Relaxed structures: Zn2Ga2Al3

One point defect at a time was put into Zn2Ga2Al3: Al vacancy (next to 6 Al, 2 Ga and 4 Zn); Al vacancy (next to 6 Al, 3 Ga and 3 Zn); Ga vacancy. The perfect cell has 28 atoms. Its lattice was held, and the atoms relaxed.

Zn2Ga2Al3 (P-1), relaxed in PBEsol:
{"group": "P-1", "cell": {"a": 2.897, "b": 6.34, "c": 6.672, "alpha": 109.96, "beta": 90.0, "gamma": 103.21}, "sites": [["Al", "1a", 0, 0, 0], ["Al", "2i", 0.2839, 0.5666, 0.851], ["Ga", "2i", 0.1343, 0.27, 0.4291], ["Zn", "2i", 0.425, 0.8493, 0.2751]]}

A neutral Al vacancy (next to 6 Al, 2 Ga and 4 Zn) in Zn2Ga2Al3 (P-1), 28-atom cell, relaxed in PBEsol:
{"group": "P-1", "cell": {"a": 7.472, "b": 7.549, "c": 8.837, "alpha": 80.74, "beta": 70.83, "gamma": 72.07}, "sites": [["Al", "1h", 0.5, 0.5, 0.5], ["Al", "2i", 0.1125, 0.3161, 0.0396], ["Al", "2i", 0.1407, 0.4283, 0.7147], ["Al", "2i", 0.2507, 0.7508, 0.7526], ["Al", "2i", 0.3711, 0.0665, 0.7949], ["Al", "2i", 0.3845, 0.1796, 0.4656], ["Ga", "2i", 0.0597, 0.1991, 0.3697], ["Ga", "2i", 0.1819, 0.5499, 0.3862], ["Ga", "2i", 0.2896, 0.9516, 0.1117], ["Ga", "2i", 0.4295, 0.3034, 0.1381], ["Zn", "2i", 0.0521, 0.1044, 0.6988], ["Zn", "2i", 0.1928, 0.6536, 0.0677], ["Zn", "2i", 0.2981, 0.8569, 0.4281], ["Zn", "2i", 0.4609, 0.39, 0.8198]]}

A neutral Al vacancy (next to 6 Al, 2 Ga and 4 Zn) in Zn2Ga2Al3 (P-1), 28-atom cell, relaxed in r2SCAN:
{"group": "P-1", "cell": {"a": 7.457, "b": 7.551, "c": 8.823, "alpha": 80.99, "beta": 70.9, "gamma": 72.01}, "sites": [["Al", "1h", 0.5, 0.5, 0.5], ["Al", "2i", 0.1134, 0.3172, 0.0395], ["Al", "2i", 0.1412, 0.4269, 0.7147], ["Al", "2i", 0.2504, 0.749, 0.7515], ["Al", "2i", 0.3706, 0.066, 0.7943], ["Al", "2i", 0.3863, 0.1798, 0.4653], ["Ga", "2i", 0.061, 0.2022, 0.3678], ["Ga", "2i", 0.1824, 0.5488, 0.3872], ["Ga", "2i", 0.2879, 0.9525, 0.1114], ["Ga", "2i", 0.431, 0.3028, 0.1392], ["Zn", "2i", 0.0532, 0.1037, 0.6956], ["Zn", "2i", 0.1921, 0.6531, 0.0677], ["Zn", "2i", 0.2977, 0.8578, 0.4281], ["Zn", "2i", 0.4607, 0.389, 0.8197]]}

A neutral Al vacancy (next to 6 Al, 3 Ga and 3 Zn) in Zn2Ga2Al3 (P-1), 28-atom cell, relaxed in PBEsol:
27
Lattice="4.0271 1.4485 6.1249 -6.1694 4.3456 0.1937 -2.1423 -5.7941 6.3186" pbc="T T T"
Al -0.042 -0.007 0.071
Al -3.823 2.893 1.067
Zn -1.526 1.512 1.81
Ga 0.831 0.016 2.774
Ga -5.441 1.403 2.818
Ga -2.876 -0.009 3.629
Ga -2.923 2.929 3.715
Zn -0.568 -1.398 4.516
Zn -0.571 1.424 4.544
Zn -6.799 -0.044 4.755
Al -4.503 1.459 5.428
Al -4.496 -1.451 5.459
Al -2.139 -2.881 6.303
Al -2.141 0.002 6.294
Al -2.192 2.899 6.31
Al 0.266 -1.407 7.09
Al 0.254 1.412 7.102
Al -5.969 -0.003 7.379
Zn 2.474 -0.021 7.815
Zn -3.674 -1.429 8.089
Zn -3.691 1.382 8.108
Ga -1.393 -2.832 8.963
Ga -1.379 -0.001 8.964
Ga 1.17 -1.455 9.77
Ga -5.102 -0.063 10.075
Zn -2.791 -1.424 10.901
Al -0.472 -2.907 11.584

A neutral Al vacancy (next to 6 Al, 3 Ga and 3 Zn) in Zn2Ga2Al3 (P-1), 28-atom cell, relaxed in r2SCAN:
27
Lattice="4.0262 1.4442 6.1084 -6.1814 4.3327 0.202 -2.1552 -5.7769 6.3104" pbc="T T T"
Al -0.028 -0.003 0.064
Al -3.829 2.887 1.067
Zn -1.543 1.495 1.796
Ga 0.835 0.015 2.752
Ga -5.443 1.409 2.825
Ga -2.888 -0.022 3.634
Ga -2.928 2.914 3.717
Zn -0.564 -1.394 4.517
Zn -0.568 1.41 4.536
Zn -6.811 -0.029 4.76
Al -4.508 1.452 5.441
Al -4.511 -1.446 5.46
Al -2.158 -2.872 6.299
Al -2.154 -0.002 6.289
Al -2.186 2.885 6.304
Al 0.234 -1.412 7.09
Al 0.224 1.414 7.095
Al -5.991 -0.003 7.37
Zn 2.449 -0.025 7.76
Zn -3.694 -1.427 8.076
Zn -3.716 1.391 8.097
Ga -1.407 -2.827 8.946
Ga -1.404 0.006 8.949
Ga 1.151 -1.441 9.76
Ga -5.13 -0.061 10.064
Zn -2.805 -1.418 10.886
Al -0.487 -2.896 11.567

A neutral Ga vacancy in Zn2Ga2Al3 (P-1), 28-atom cell, relaxed in PBEsol:
27
Lattice="4.0271 1.4485 6.1249 -6.1694 4.3456 0.1937 -2.1423 -5.7941 6.3186" pbc="T T T"
Al -6.119 4.358 0.265
Al -3.827 2.939 1.056
Zn -1.439 1.432 1.805
Ga -5.455 1.6 2.828
Ga -2.903 0.02 3.641
Ga -2.973 2.913 3.643
Zn -0.587 -1.343 4.459
Zn -0.61 1.37 4.481
Zn -6.811 0.011 4.703
Al 1.637 -0.001 5.257
Al -4.49 -1.447 5.454
Al -4.535 1.435 5.476
Al -2.108 -2.878 6.302
Al -2.135 -0.004 6.32
Al -2.148 2.869 6.292
Al 0.211 -1.463 7.201
Al 0.188 1.476 7.186
Al -5.972 -0.047 7.397
Zn 2.543 0.059 7.875
Zn -3.632 -1.467 8.109
Zn -3.642 1.409 8.116
Ga -1.375 -3.043 9.005
Ga -1.398 -0.011 8.99
Ga 1.142 -1.439 9.773
Ga -5.072 -0.048 10.029
Zn -2.772 -1.479 10.846
Al -0.477 -2.877 11.627

A neutral Ga vacancy in Zn2Ga2Al3 (P-1), 28-atom cell, relaxed in r2SCAN:
27
Lattice="4.0262 1.4442 6.1084 -6.1814 4.3327 0.202 -2.1552 -5.7769 6.3104" pbc="T T T"
Al -3.835 2.932 1.044
Zn -1.459 1.435 1.79
Ga -5.455 1.603 2.827
Ga -2.892 0.017 3.646
Ga -2.999 2.909 3.646
Zn -0.584 -1.352 4.477
Zn -0.608 1.371 4.491
Zn -6.824 0.02 4.704
Al 1.643 -0.006 5.275
Al -4.5 -1.44 5.443
Al -4.534 1.436 5.476
Al -2.127 -2.872 6.296
Al -2.148 -0.002 6.316
Al -2.154 2.863 6.291
Al -8.291 -1.43 6.569
Al 0.196 -1.462 7.188
Al 0.177 1.47 7.177
Al -5.998 -0.043 7.37
Zn 2.54 0.055 7.863
Zn -3.666 -1.458 8.088
Zn -3.671 1.404 8.105
Ga -1.388 -3.042 8.98
Ga -1.416 -0.006 8.969
Ga 1.118 -1.437 9.76
Ga -5.115 -0.06 10.018
Zn -2.786 -1.475 10.83
Al -0.495 -2.875 11.602
